Relaxed structures: TaW2

In TaW2, a fraction x of the Ta atoms was replaced by Nb. Every composition used one cell of 12 atoms with 4 of these sites, and the atoms and the lattice relaxed.

TaW2 (P21/m), relaxed in r2SCAN (our DFT code):
{"group": "P2_1/m", "cell": {"a": 3.204, "b": 4.529, "c": 7.003, "beta": 103.2}, "sites": [["Ta", "2e", 0.0829, 0.25, 0.1659], ["W", "2e", 0.247, 0.75, 0.4941], ["W", "2e", 0.4134, 0.25, 0.8267]]}

TaW2 (P21/m), relaxed in PBEsol (our DFT code):
{"group": "P2_1/m", "cell": {"a": 3.188, "b": 4.506, "c": 6.964, "beta": 103.23}, "sites": [["Ta", "2e", 0.083, 0.25, 0.1661], ["W", "2e", 0.2473, 0.75, 0.4947], ["W", "2e", 0.4137, 0.25, 0.8274]]}

TaW2 (P21/m), relaxed in N12 (VASP):
{"group": "P2_1/m", "cell": {"a": 3.192, "b": 4.498, "c": 6.99, "beta": 103.17}, "sites": [["Ta", "2e", 0.0827, 0.25, 0.1655], ["W", "2e", 0.2468, 0.75, 0.4936], ["W", "2e", 0.4134, 0.25, 0.8268]]}

TaW2 (P21/m), relaxed in r2SCAN+rVV10 (our DFT code):
{"group": "P2_1/m", "cell": {"a": 3.195, "b": 4.518, "c": 6.984, "beta": 103.19}, "sites": [["Ta", "2e", 0.0829, 0.25, 0.1659], ["W", "2e", 0.2471, 0.75, 0.4942], ["W", "2e", 0.4134, 0.25, 0.8269]]}

TaW2 (P21/m), relaxed in HSE06 (our DFT code):
{"group": "P2_1/m", "cell": {"a": 3.197, "b": 4.524, "c": 7.0, "beta": 103.14}, "sites": [["Ta", "2e", 0.0827, 0.25, 0.1655], ["W", "2e", 0.2467, 0.75, 0.4934], ["W", "2e", 0.413, 0.25, 0.8259]]}

TaW2 (started in P21/m), relaxed in LDA (SIESTA):
{"group": "Cmcm", "cell": {"a": 3.165, "b": 13.466, "c": 4.473}, "sites": [["Ta", "4c", 0, 0.0831, 0.75], ["W", "4c", 0, 0.2477, 0.25], ["W", "4c", 0, 0.4141, 0.75]]}

Ta3NbW8 (Cm), relaxed in PBEsol (our DFT code):
{"group": "Cm", "cell": {"a": 6.375, "b": 9.011, "c": 6.963, "beta": 103.23}, "sites": [["Nb", "2a", 0.4166, 0.5, 0.1663], ["Ta", "2a", 0.4165, 0, 0.1661], ["Ta", "4b", 0.3334, 0.2495, 0.8335], ["W", "2a", 0.0816, 0, 0.8277], ["W", "2a", 0.0822, 0.5, 0.8277], ["W", "2a", 0.2511, 0, 0.5051], ["W", "2a", 0.2515, 0.5, 0.5051], ["W", "4b", 0.1681, 0.25, 0.1725], ["W", "4b", 0.4988, 0.2496, 0.495]]}

TaNbW4 (P-1), relaxed in PBEsol (our DFT code):
{"group": "P-1", "cell": {"a": 5.519, "b": 5.519, "c": 6.962, "alpha": 97.59, "beta": 97.6, "gamma": 109.45}, "sites": [["Nb", "2i", 0.3329, 0.5837, 0.8333], ["Ta", "2i", 0.1662, 0.9171, 0.1665], ["W", "2i", 0.0006, 0.7514, 0.5048], ["W", "2i", 0.1684, 0.4184, 0.1723], ["W", "2i", 0.3322, 0.0822, 0.8278], ["W", "2i", 0.4981, 0.749, 0.4952]]}

TaNbW4 (P-1), relaxed in N12 (VASP):
{"group": "P-1", "cell": {"a": 5.516, "b": 5.516, "c": 6.996, "alpha": 97.61, "beta": 97.61, "gamma": 109.26}, "sites": [["Nb", "2i", 0.3331, 0.5839, 0.834], ["Ta", "2i", 0.1661, 0.9169, 0.1659], ["W", "2i", 0.0011, 0.7518, 0.5061], ["W", "2i", 0.1685, 0.4185, 0.1731], ["W", "2i", 0.332, 0.0819, 0.827], ["W", "2i", 0.4981, 0.7487, 0.4939]]}

TaNbW4 (P-1), relaxed in r2SCAN+rVV10 (our DFT code):
{"group": "P-1", "cell": {"a": 5.533, "b": 5.533, "c": 6.989, "alpha": 97.6, "beta": 97.61, "gamma": 109.43}, "sites": [["Nb", "2i", 0.3329, 0.5838, 0.8335], ["Ta", "2i", 0.1661, 0.9171, 0.1664], ["W", "2i", 0.0007, 0.7516, 0.5053], ["W", "2i", 0.1685, 0.4185, 0.173], ["W", "2i", 0.332, 0.082, 0.8271], ["W", "2i", 0.498, 0.749, 0.4947]]}

TaNbW4 (P-1), relaxed in HSE06 (our DFT code):
{"group": "P-1", "cell": {"a": 5.534, "b": 5.534, "c": 7.0, "alpha": 97.61, "beta": 97.6, "gamma": 109.41}, "sites": [["Nb", "2i", 0.4161, 0.6671, 0.1662], ["Ta", "2i", 0.083, 0.834, 0.834], ["W", "2i", 0.082, 0.332, 0.8264], ["W", "2i", 0.2483, 0.9993, 0.4941], ["W", "2i", 0.2513, 0.5023, 0.506], ["W", "2i", 0.4188, 0.1688, 0.1737]]}

TaNbW4 (P-1), relaxed in LDA (SIESTA):
{"group": "P-1", "cell": {"a": 5.484, "b": 5.484, "c": 6.919, "alpha": 97.58, "beta": 97.57, "gamma": 109.47}, "sites": [["Nb", "2i", 0.3328, 0.5837, 0.8332], ["Ta", "2i", 0.1662, 0.9171, 0.1666], ["W", "2i", 0.0006, 0.7515, 0.5044], ["W", "2i", 0.1681, 0.4181, 0.1718], ["W", "2i", 0.3321, 0.0822, 0.8283], ["W", "2i", 0.4984, 0.7493, 0.4955]]}

TaNb3W8 (Cm), relaxed in PBEsol (our DFT code):
{"group": "Cm", "cell": {"a": 6.371, "b": 9.01, "c": 6.963, "beta": 103.2}, "sites": [["Nb", "2a", 0.4168, 0, 0.1671], ["Nb", "4b", 0.3333, 0.2504, 0.8333], ["Ta", "2a", 0.4167, 0.5, 0.1669], ["W", "2a", 0.0817, 0.5, 0.8278], ["W", "2a", 0.0822, 0, 0.8278], ["W", "2a", 0.2509, 0.5, 0.5044], ["W", "2a", 0.2514, 0, 0.5044], ["W", "4b", 0.168, 0.25, 0.172], ["W", "4b", 0.4988, 0.2504, 0.4954]]}

NbW2 (P21/m), relaxed in r2SCAN (our DFT code):
{"group": "P2_1/m", "cell": {"a": 3.204, "b": 4.529, "c": 7.01, "beta": 103.19}, "sites": [["Nb", "2e", 0.0835, 0.25, 0.1669], ["W", "2e", 0.2476, 0.75, 0.4951], ["W", "2e", 0.4136, 0.25, 0.8271]]}

NbW2 (P21/m), relaxed in PBEsol (our DFT code):
{"group": "P2_1/m", "cell": {"a": 3.184, "b": 4.505, "c": 6.963, "beta": 103.18}, "sites": [["Nb", "2e", 0.0835, 0.75, 0.167], ["W", "2e", 0.2478, 0.25, 0.4958], ["W", "2e", 0.4139, 0.75, 0.8281]]}

NbW2 (P21/m), relaxed in r2SCAN+rVV10 (our DFT code):
{"group": "P2_1/m", "cell": {"a": 3.195, "b": 4.518, "c": 6.992, "beta": 103.19}, "sites": [["Nb", "2e", 0.0835, 0.25, 0.167], ["W", "2e", 0.2477, 0.75, 0.4952], ["W", "2e", 0.4137, 0.25, 0.8272]]}

NbW2 (P21/m), relaxed in HSE06 (our DFT code):
{"group": "P2_1/m", "cell": {"a": 3.196, "b": 4.513, "c": 6.995, "beta": 103.15}, "sites": [["Nb", "2e", 0.0833, 0.25, 0.1666], ["W", "2e", 0.2474, 0.75, 0.4947], ["W", "2e", 0.4134, 0.25, 0.8268]]}
